Relaxed structures: Hf2Ti4C3N3

One point defect at a time was put into Hf2Ti4C3N3: C vacancy (next to 1 Hf and 5 Ti); Hf vacancy (next to 2 C and 4 N). The perfect cell has 36 atoms. Its lattice was held, and the atoms relaxed.

Hf2Ti4C3N3 (Cm), relaxed in r2SCAN (VASP):
{"group": "Cm", "cell": {"a": 10.292, "b": 3.109, "c": 8.798, "beta": 115.22}, "sites": [["C", "2a", 0.161, 0.5, 0.0796], ["C", "2a", 0.329, 0, 0.4197], ["C", "2a", 0.3312, 0, 0.9091], ["Hf", "2a", 0.0021, 0, 0.5067], ["Hf", "2a", 0.3335, 0, 0.1627], ["N", "2a", 0.0049, 0, 0.2528], ["N", "2a", 0.1721, 0.5, 0.5874], ["N", "2a", 0.4985, 0.5, 0.7519], ["Ti", "2a", 0.1689, 0.5, 0.3277], ["Ti", "2a", 0.169, 0.5, 0.839], ["Ti", "2a", 0.3316, 0, 0.6709], ["Ti", "2a", 0.498, 0.5, 0.9924]]}

Hf2Ti4C3N3 (Cm), relaxed in PBEsol (VASP):
{"group": "Cm", "cell": {"a": 10.216, "b": 3.087, "c": 8.733, "beta": 115.22}, "sites": [["C", "2a", 0.16, 0.5, 0.0792], ["C", "2a", 0.3286, 0, 0.4199], ["C", "2a", 0.331, 0, 0.9088], ["Hf", "2a", 0.003, 0, 0.5067], ["Hf", "2a", 0.3333, 0, 0.163], ["N", "2a", 0.0053, 0, 0.252], ["N", "2a", 0.1736, 0.5, 0.5878], ["N", "2a", 0.4988, 0.5, 0.7529], ["Ti", "2a", 0.168, 0.5, 0.8379], ["Ti", "2a", 0.1683, 0.5, 0.3283], ["Ti", "2a", 0.3324, 0, 0.6706], ["Ti", "2a", 0.4976, 0.5, 0.9929]]}

A neutral C vacancy (next to 1 Hf and 5 Ti) in Hf2Ti4C3N3 (Cm), 36-atom cell, relaxed in r2SCAN (VASP):
35
Lattice="5.146 4.6631 -0.0021 -5.146 4.6631 0.0021 -3.7458 0 7.9611" pbc="T T T"
Ti -0.059 3.028 0
Ti -0.059 6.299 0
Ti -5.149 4.663 0.064
C 1.396 1.579 0.718
C 1.396 7.747 0.718
Ti -2.249 1.646 1.33
Ti -2.318 4.663 1.278
Ti -2.249 7.68 1.33
N -0.914 3.115 1.965
N 4.213 4.663 1.966
N -0.914 6.211 1.965
Ti -4.652 3.109 2.61
Ti -4.652 6.217 2.61
Ti 0.433 4.663 2.731
N 1.822 3.127 3.266
N -3.319 4.663 3.291
N 1.822 6.199 3.266
Hf -1.901 3.098 3.94
Hf 3.274 4.663 3.919
Hf -1.901 6.228 3.94
C -5.565 3.109 4.618
C -0.434 4.663 4.623
C -5.565 6.217 4.618
Ti -4.236 1.576 5.334
Ti -4.236 7.75 5.334
Ti -4.258 4.663 5.376
N 2.299 4.663 5.94
N -2.853 3.113 5.967
N -2.853 6.213 5.967
Hf -1.386 4.663 6.615
Hf -1.431 1.555 6.666
Hf -1.431 7.772 6.666
C -5.101 1.554 7.337
C -5.074 4.663 7.328
C -5.101 7.773 7.337

A neutral C vacancy (next to 1 Hf and 5 Ti) in Hf2Ti4C3N3 (Cm), 36-atom cell, relaxed in PBEsol (VASP):
35
Lattice="5.1078 4.6312 -0.0021 -5.1078 4.6312 0.0021 -3.718 0 7.9017" pbc="T T T"
Ti -5.107 4.631 0.061
C 1.387 1.567 0.715
C 1.387 7.695 0.715
Ti -2.226 1.638 1.328
Ti -2.295 4.631 1.276
Ti -2.226 7.625 1.328
N -0.906 3.094 1.943
N 4.181 4.631 1.944
N -0.906 6.168 1.943
Ti 0.483 1.544 2.591
Ti -4.625 3.087 2.593
Ti 0.422 4.631 2.709
N 1.797 3.106 3.236
N 1.797 6.156 3.236
N -3.308 4.631 3.263
Hf -1.893 3.078 3.91
Hf 3.24 4.631 3.888
Hf -1.893 6.184 3.91
C -5.517 3.089 4.582
C -0.426 4.631 4.59
C -5.517 6.174 4.582
Ti -4.196 1.564 5.291
Ti -4.216 4.631 5.333
Ti -4.196 7.699 5.291
N -2.84 3.091 5.929
N 2.274 4.631 5.902
N -2.84 6.171 5.929
Hf -1.417 1.544 6.613
Hf -1.378 4.631 6.568
Hf -1.417 7.718 6.613
C -5.057 1.544 7.286
C -5.029 4.631 7.277
C -5.057 7.719 7.286
Ti -3.771 3.008 7.9
Ti -3.771 6.255 7.9

A neutral Hf vacancy (next to 2 C and 4 N) in Hf2Ti4C3N3 (Cm), 36-atom cell, relaxed in r2SCAN (VASP):
35
Lattice="5.146 4.6631 -0.0021 -5.146 4.6631 0.0021 -3.7458 0 7.9611" pbc="T T T"
Ti 5.132 4.663 0.025
Ti -0.016 3.089 0.077
Ti -0.016 6.237 0.077
C -3.747 3.11 0.719
C 1.406 4.663 0.738
C -3.747 6.216 0.719
Ti 2.795 3.147 1.346
Ti -2.376 4.663 1.296
Ti 2.795 6.179 1.346
N -6.037 4.663 1.915
N -0.925 3.078 1.975
N -0.925 6.249 1.975
Ti -4.738 3.173 2.659
Ti 0.61 4.663 2.709
Ti -4.738 6.154 2.659
N 1.771 3.062 3.254
N -3.336 4.663 3.288
N 1.771 6.264 3.254
Hf -1.867 3.034 3.921
Hf -1.867 6.293 3.921
C -5.507 3.075 4.635
C -0.403 4.663 4.606
C -5.507 6.252 4.635
Ti 0.965 3.142 5.29
Ti -4.273 4.663 5.271
Ti 0.965 6.184 5.29
N -2.829 3.092 5.943
N -2.829 6.234 5.943
N 2.24 4.663 6.064
Hf -6.555 3.131 6.614
Hf -1.416 4.663 6.647
Hf -6.555 6.195 6.614
C -5.108 1.557 7.34
C -5.1 4.663 7.328
C -5.108 7.769 7.34

A neutral Hf vacancy (next to 2 C and 4 N) in Hf2Ti4C3N3 (Cm), 36-atom cell, relaxed in PBEsol (VASP):
35
Lattice="5.1078 4.6312 -0.0021 -5.1078 4.6312 0.0021 -3.718 0 7.9017" pbc="T T T"
Ti -5.118 4.631 0.031
Ti -0.009 3.07 0.071
Ti -0.009 6.193 0.071
C -3.719 3.089 0.716
C 1.393 4.631 0.732
C -3.719 6.173 0.716
Ti 2.779 3.125 1.342
Ti -2.348 4.631 1.294
Ti 2.779 6.138 1.342
N -6.002 4.631 1.91
N -0.914 3.061 1.954
N -0.914 6.201 1.954
Ti -4.705 3.149 2.637
Ti -4.705 6.113 2.637
Ti 0.588 4.631 2.683
N 1.757 3.052 3.231
N 1.757 6.211 3.231
N -3.316 4.631 3.26
Hf -1.862 3.019 3.892
Hf -1.862 6.243 3.892
C -5.47 3.065 4.595
C -0.398 4.631 4.571
C -5.47 6.198 4.595
Ti 0.962 3.121 5.248
Ti -4.227 4.631 5.235
Ti 0.962 6.141 5.248
N -2.818 3.072 5.906
N -2.818 6.191 5.906
N 2.221 4.631 6.006
Hf -6.506 3.109 6.566
Hf -1.405 4.631 6.596
Hf -6.506 6.154 6.566
C -5.064 1.546 7.288
C -5.054 4.631 7.277
C -5.064 7.716 7.288
